Crystal record: Li2MgI4 (P-42m)

This crystal was built from Cu2HgI4 (P-42m) by replacing Cu by Li, then replacing Hg by Mg.

PBE: plane-wave DFT (ABINIT), gave the structure
HSE06: hybrid DFT (VASP), at the PBE geometry
PET-OMAD-S: machine-learned potential, relaxed for itself
LAK: meta-GGA DFT (VASP), at the PBE geometry

Computing times, on virtual CPUs of a shared server
Method | k-points | One run
PBE (ABINIT) | 4×4×4 | 2.1 min on 2 CPUs
LAK (VASP) | 4×4×4 | not given
HSE06 (VASP) | 2×2×2 | not given
PET-OMAD-S | n/a | under 1 s on 1 CPU
One run is the wall time to compute the 7-atom cell from scratch, at fixed geometry with those k-points, plus any analysis of its bands, orbitals and charges, which differs between methods.

Spin-orbit coupling is left out of the properties listed below, though the crystal holds I. The formation energy's elemental references include the I2 molecule.

The crystal is tetragonal (P-42m). Its primitive cell in extended XYZ format, in Å:
7
Lattice="0 6.5175 0 -6.5175 0 0 0 0 6.2456" pbc="T T T"
Li 0 3.259 3.123
Li -3.259 0 3.123
I -4.888 1.629 1.533
I -1.629 4.888 1.533
I -4.888 4.888 4.713
I -1.629 1.629 4.713
Mg 0 0 0

Li has 4 I at 2.80 Å; Mg has 4 I at 2.77 Å.

Property | Method and value
Band gap (eV) | PBE gives 3.64, HSE06 gives 4.66, LAK gives 4.30
Formation energy (eV/atom) | PBE gives −1.265, PET-OMAD-S gives −1.249
Volume per atom (Å³) | PBE gives 37.90, PET-OMAD-S gives 35.12
Bulk modulus (GPa) | PET-OMAD-S gives 10
Harmonic-mean electron mass (m_e) | PBE gives 0.333
Highest TO phonon at Γ (cm⁻¹) | PET-OMAD-S gives 305

In PBE the gap is direct; the valence edge is mainly I p; the conduction edge is mainly I s and Mg s.

At 0 K, PBE in the program VASP finds no imaginary vibration at the zone centre.